Relaxed structures: Rh2Al3In3

Hydrostatic pressure was applied to Rh2Al3In3. The atoms and the lattice relaxed at each pressure.

Rh2Al3In3 (Pmc21), relaxed in r2SCAN (VASP):
{"group": "Pmc2_1", "cell": {"a": 7.946, "b": 5.215, "c": 7.075}, "sites": [["Al", "2b", 0.5, 0.151, 0.0118], ["Al", "4c", 0.1953, 0.1072, 0.336], ["In", "2a", 0, 0.3392, 0.9972], ["In", "4c", 0.3073, 0.3807, 0.6717], ["Rh", "2a", 0, 0.1608, 0.6248], ["Rh", "2b", 0.5, 0.2654, 0.3506]]}

Rh2Al3In3 (Pmc21), relaxed in PBEsol (GPAW):
{"group": "Pmc2_1", "cell": {"a": 7.933, "b": 5.17, "c": 7.042}, "sites": [["Al", "2b", 0.5, 0.1532, 0.0133], ["Al", "4c", 0.1961, 0.1112, 0.3337], ["In", "2a", 0, 0.3428, 0.9941], ["In", "4c", 0.3063, 0.3789, 0.6734], ["Rh", "2a", 0, 0.1582, 0.6236], ["Rh", "2b", 0.5, 0.2728, 0.3548]]}

Rh2Al3In3 (Pmc21), at 2 GPa, relaxed in r2SCAN (VASP):
{"group": "Pmc2_1", "cell": {"a": 7.926, "b": 5.161, "c": 7.034}, "sites": [["Al", "2b", 0.5, 0.1564, 0.0103], ["Al", "4c", 0.1957, 0.1093, 0.3355], ["In", "2a", 0, 0.341, 0.9965], ["In", "4c", 0.3068, 0.379, 0.6727], ["Rh", "2a", 0, 0.1591, 0.6245], ["Rh", "2b", 0.5, 0.2678, 0.3523]]}

Rh2Al3In3 (Pmc21), at 2 GPa, relaxed in PBEsol (GPAW):
{"group": "Pmc2_1", "cell": {"a": 7.914, "b": 5.121, "c": 6.998}, "sites": [["Al", "2b", 0.5, 0.1575, 0.0118], ["Al", "4c", 0.1965, 0.1131, 0.3332], ["In", "2a", 0, 0.3443, 0.9935], ["In", "4c", 0.3057, 0.3771, 0.6743], ["Rh", "2a", 0, 0.1565, 0.6234], ["Rh", "2b", 0.5, 0.2752, 0.3561]]}

Rh2Al3In3 (Pmc21), at 4 GPa, relaxed in r2SCAN (VASP):
{"group": "Pmc2_1", "cell": {"a": 7.905, "b": 5.115, "c": 6.996}, "sites": [["Al", "2b", 0.5, 0.1602, 0.0094], ["Al", "4c", 0.196, 0.1113, 0.3349], ["In", "2a", 0, 0.3427, 0.9956], ["In", "4c", 0.3064, 0.3773, 0.6736], ["Rh", "2a", 0, 0.1573, 0.6243], ["Rh", "2b", 0.5, 0.2699, 0.3537]]}

Rh2Al3In3 (Pmc21), at 4 GPa, relaxed in PBEsol (GPAW):
{"group": "Pmc2_1", "cell": {"a": 7.89, "b": 5.082, "c": 6.959}, "sites": [["Al", "2b", 0.5, 0.1603, 0.011], ["Al", "4c", 0.1968, 0.1147, 0.3328], ["In", "2a", 0, 0.3457, 0.9929], ["In", "4c", 0.3053, 0.3757, 0.6751], ["Rh", "2a", 0, 0.155, 0.6232], ["Rh", "2b", 0.5, 0.2772, 0.3571]]}

Rh2Al3In3 (Pmc21), at 6 GPa, relaxed in r2SCAN (VASP):
{"group": "Pmc2_1", "cell": {"a": 7.883, "b": 5.076, "c": 6.962}, "sites": [["Al", "2b", 0.5, 0.1629, 0.0089], ["Al", "4c", 0.1961, 0.1133, 0.3344], ["In", "2a", 0, 0.3443, 0.9946], ["In", "4c", 0.3061, 0.3757, 0.6744], ["Rh", "2a", 0, 0.1556, 0.624], ["Rh", "2b", 0.5, 0.2718, 0.3548]]}

Rh2Al3In3 (Pmc21), at 6 GPa, relaxed in PBEsol (GPAW):
{"group": "Pmc2_1", "cell": {"a": 7.865, "b": 5.048, "c": 6.924}, "sites": [["Al", "2b", 0.5, 0.1624, 0.0105], ["Al", "4c", 0.197, 0.1161, 0.3323], ["In", "2a", 0, 0.3468, 0.9923], ["In", "4c", 0.305, 0.3745, 0.6759], ["Rh", "2a", 0, 0.1538, 0.6229], ["Rh", "2b", 0.5, 0.2786, 0.358]]}
